In4GaNSb4 (Cm)

In4GaNSb4 was built from In4GaAsSb4 (Cm; itself made from InSb by substitution) by replacing As by N.

r2SCAN: meta-GGA DFT (VASP), gave the structure
PBEsol: plane-wave DFT (VASP), relaxed for itself
MACE-MPA-0: machine-learned potential, relaxed for itself

Computing times, on virtual CPUs of a shared Intel Xeon server
Method | k-points | One run
r2SCAN (VASP) | 7×7×7 | 6 min on 16 CPUs
PBEsol (VASP) | 7×7×7 | 3.9 min on 16 CPUs
rSCAN (VASP) | 7×7×7 | 15 min on 12 CPUs
MACE-MPA-0 | n/a | under 1 s on 1 CPU
One run is the wall time to compute the 10-atom cell from scratch, at fixed geometry with those k-points, plus any analysis of its bands, orbitals and charges, which differs between methods.

The density of states is a broadened average over interpolated bands, and can be 20% or more from the value at the Fermi level itself.

The crystal is monoclinic (Cm). Its primitive cell in extended XYZ format, in Å:
10
Lattice="0 -4.369 0 -7.1703 2.1845 0.0245 -1.9238 2.1845 -9.2164" pbc="T T T"
Ga -3.058 -2.184 -2.36
N -2.042 -2.184 -4.018
In -9.03 0 -9.128
In -7.043 0 -3.683
In -2.485 0 -4.926
In -5.659 2.184 -7.517
Sb -5.17 0 -5.851
Sb -8.456 2.184 -7.494
Sb -2.592 0 -0.875
Sb -5.796 -2.184 -2.393

Property | r2SCAN | PBEsol | MACE-MPA-0
Formation energy (eV/atom) | −0.095 | 0.026 | −0.005
Volume per atom (Å³) | 28.89 | 28.38 | 29.58
Bulk modulus (GPa) | n/a | n/a | 47
Density of states at E_F (states/eV per atom) | 0.08 | 0.11 | n/a

It has no band gap in r2SCAN, and the states at the Fermi level are mainly Sb p and In p.

At 0 K, MACE-MPA-0 finds no imaginary vibration in a supercell of 80 atoms.